Relaxed structures: Ge5Sn7

The amount of As in Ge5Sn7 was varied, by putting it in place of one Ge atom (site 4 of 5) in cells of 24 and 12 atoms. In each cell the atoms and the lattice relaxed.

As substituting for Ge (site 4 of 5) in Ge5Sn7 (Pmm2), 10% As, relaxed in PBEsol (VASP):
24
Lattice="-4.4346 4.3646 0 4.4346 4.3646 0 0 -4.3646 -18.468" pbc="T T T"
Sn -0.005 -2.182 -17.078
Sn 0.005 2.182 -17.078
Sn 0 0 -15.349
Sn 0 4.365 -15.349
Sn -2.217 0.007 -13.652
Sn 2.217 -0.007 -13.652
Ge -2.217 2.182 -12.121
Ge 2.217 2.182 -12.148
Sn -0.014 -2.182 -10.643
Sn 0.014 2.182 -10.643
Ge 0 0 -9.124
Ge 0 4.365 -9.124
Sn 2.217 4.341 -7.643
Sn -2.217 4.388 -7.643
As -2.217 2.182 -6.08
Ge 2.217 2.182 -6.074
Ge 0.037 2.182 -4.836
Ge -0.037 6.547 -4.836
Sn 0 0 -3.32
Sn 0 4.365 -3.32
Sn -2.217 4.371 -1.618
Sn 2.217 4.358 -1.618
Ge -2.217 2.182 -0.107
Ge 2.217 2.182 -0.094

As substituting for Ge (site 4 of 5) in Ge5Sn7 (Pmm2), 20% As, relaxed in PBEsol (VASP):
12
Lattice="0 -4.3622 0 -4.5423 0 0 0 0 -18.08" pbc="T T T"
Sn 0 -2.181 -16.749
Sn 0 0 -15.009
Sn -2.271 0 -13.36
Ge -2.271 -2.181 -11.837
Sn 0 -2.181 -10.394
Ge 0 0 -8.871
Sn -2.271 0 -7.465
As -2.271 -2.181 -5.891
Ge 0 -2.181 -4.819
Sn 0 0 -3.29
Sn -2.271 0 -1.639
Ge -2.271 -2.181 -0.115
